Orthorhombic Sr4Al5Sn from first principles

Sr4Al5Sn was derived from Sr2Ga3 (Cmcm) by replacing 83.3% of the Ga by Al in an ordered pattern, then replacing Ga by Sn.

How was it computed?
r2SCAN: meta-GGA DFT (our DFT code), gave the structure
HSE06: hybrid DFT (our DFT code), relaxed for itself
PBEsol: plane-wave DFT (our DFT code), relaxed for itself

Computing times, on virtual CPUs of a shared AMD EPYC server
Method | k-points | One run
r2SCAN (our DFT code) | 7×6×6 | 2.2 min on 1 CPU
PBEsol (our DFT code) | 7×6×6 | 79 s on 1 CPU
rMS-RPBEl (VASP) | 7×6×6 | not given
r2SCAN (our DFT code, second run) | 7×6×6 | 3.2 min on 4 CPUs
HSE06 (our DFT code) | 7×6×6 | 2.4 min on 8 CPUs
One run is the wall time to compute the 10-atom cell from scratch, at fixed geometry with those k-points, plus any analysis of its bands, orbitals and charges, which differs between methods.

HSE06 tends to make a metal's bands too wide and its moments too large, so a GGA is often nearer to measurement. The density of states is a broadened average over interpolated bands, and can be 20% or more from the value at the Fermi level itself.

Where are the atoms?
data_Sr4Al5Sn
_symmetry_space_group_name_H-M 'Amm2'
_symmetry_Int_Tables_number 38
_cell_length_a 4.527
_cell_length_b 4.822
_cell_length_c 28.25
_cell_angle_alpha 90
_cell_angle_beta 90
_cell_angle_gamma 90
loop_
_atom_site_label
_atom_site_fract_x
_atom_site_fract_y
_atom_site_fract_z
Al1 0 0 0.6198
Al2 0.5 0 0.3822
Sn1 0 0 0.5242
Al3 0.5 0 0.4728
Al4 0 0 0.3344
Al5 0.5 0 0.6661
Sr1 0 0 0.9288
Sr2 0.5 0 0.0705
Sr3 0 0 0.2038
Sr4 0.5 0 0.7975

What is known of its stability?
At 0 K, PBEsol finds no imaginary vibration at the zone centre.

What does the calculation predict?
Formation energy (eV/atom): r2SCAN gives −0.345, HSE06 gives −0.313, PBEsol gives −0.273
Volume per atom (Å³): r2SCAN gives 30.83, HSE06 gives 30.78, PBEsol gives 29.54
Bulk modulus (GPa): r2SCAN gives 37, PBEsol gives 34
Density of states at E_F (states/eV per atom): r2SCAN gives 0.42, HSE06 gives 0.32, PBEsol gives 0.56
Shear modulus (GPa): r2SCAN gives 28
Debye temperature from elasticity (K): r2SCAN gives 307

It has no band gap in r2SCAN. It has none in HSE06 either. The machine-learned potential SevenNet-0 disagrees on the Debye temperature from elasticity, giving 204 K.